Crystal record: Eu2Ge5N8 (Pmn21)

The starting structure is that of Ba2Si5N8 (Pmn21), with Ba replaced by Eu, and Si replaced by Ge.

VASP relaxed the atoms and the lattice in PBE+U, with PBE PAW potentials (N, Ge_d, Eu), a 520 eV cutoff, Gaussian smearing of 0.05 eV, U = 6 eV on Eu f and 4×3×2 k-points along the computed cell's own vectors. The spins are collinear and spin–orbit coupling is left out, so no moment has an orbital part. An atom's moment is the part within a sphere round it, so the atoms' moments needn't add up to the cell's. In a test, a search of spin orders like the one below ended with antiparallel spins for three in four known antiferromagnets, and with parallel ones for seven in eight ferromagnets.

Computing times, on virtual CPUs of a shared Intel Xeon server
Method | k-points | Work | Runs | Total CPU time
PBE+U (VASP) | 4×3×2 | 1 cell of 30 atoms, relaxed | 5 | 17 h
A total includes any relaxation, mostly from another method's geometry, and further runs for band edges, spin states, other properties or references, whose cells and meshes can differ.

A machine-learned potential finds that the relaxed structure, once disturbed, distorts and gains about 16 meV per atom or more. The PBE+U formation energy is against the pure elements, each relaxed by the same method. It includes the fitted corrections of Wang et al. (2021) that the Materials Project uses: −0.361 eV for each N. In a test on known compounds, such values lay typically 0.05 eV per atom from measured enthalpies, and over 0.18 in one case of ten. It doesn't show whether the crystal is stable against other compounds.

The crystal is orthorhombic (Pmn21). Its 30-atom cell in JSON:
{"lattice_angstrom": [[6.0691, 0.0, 0.0], [0.0, 7.084, 0.0], [0.0, 0.0, 10.0101]], "species": ["N", "N", "N", "N", "N", "N", "N", "N", "N", "N", "N", "N", "N", "N", "N", "N", "Ge", "Ge", "Ge", "Ge", "Ge", "Ge", "Ge", "Ge", "Ge", "Ge", "Eu", "Eu", "Eu", "Eu"], "fractional": [[0.5, 0.5587, 0.2307], [0.0, 0.4413, 0.7307], [0.5, 0.8357, 0.6578], [0.0, 0.1643, 0.1578], [0.5, 0.3985, 0.7209], [0.0, 0.6015, 0.2209], [0.7499, 0.5539, 0.4876], [0.7501, 0.4461, 0.9876], [0.2501, 0.5539, 0.4876], [0.2499, 0.4461, 0.9876], [0.7648, 0.0744, 0.8291], [0.7352, 0.9256, 0.3291], [0.2352, 0.0744, 0.8291], [0.2648, 0.9256, 0.3291], [0.0, 0.1714, 0.4948], [0.5, 0.8286, 0.9948], [0.5, 0.5963, 0.5974], [0.0, 0.4037, 0.0974], [0.5, 0.5828, 0.0421], [0.0, 0.4172, 0.5421], [0.5, 0.9437, 0.8269], [0.0, 0.0563, 0.3269], [0.7541, 0.3307, 0.8172], [0.7459, 0.6693, 0.3172], [0.2459, 0.3307, 0.8172], [0.2541, 0.6693, 0.3172], [0.5, 0.1063, 0.1474], [0.0, 0.8937, 0.6474], [0.5, 0.1102, 0.501], [0.0, 0.8898, 0.001]]}

Spin moments in μB, in the same order of atoms:
PBE+U: 0.00 0.00 −0.02 −0.02 −0.01 −0.01 0.00 0.00 0.00 0.00 −0.02 −0.02 −0.02 −0.02 −0.02 −0.02 0.00 0.00 0.00 0.00 0.00 0.00 0.00 0.00 0.00 0.00 6.74 6.74 6.74 6.74

Property | Method and value
Net spin moment of the 30-atom cell | PBE+U gives 28.00 μB
Formation energy | PBE+U gives −0.529 eV/atom
Volume | PBE+U gives 14.35 Å³ per atom

In PBE+U the state given has parallel spins, and a gap at the computed k-points. Its spins started with sizes of 7 μB on Eu. The crystal was first relaxed from a start with parallel spins, and two other patterns of signs were then tried at that geometry. The first state is the one given. The nearest other had antiparallel spins that cancel, and lay 3 meV per atom of Eu above it. So small a difference leaves the true order open. The relaxation kept the symmetry of the atoms and their starting spins. Any distortions of under 0.02 Å were then averaged out.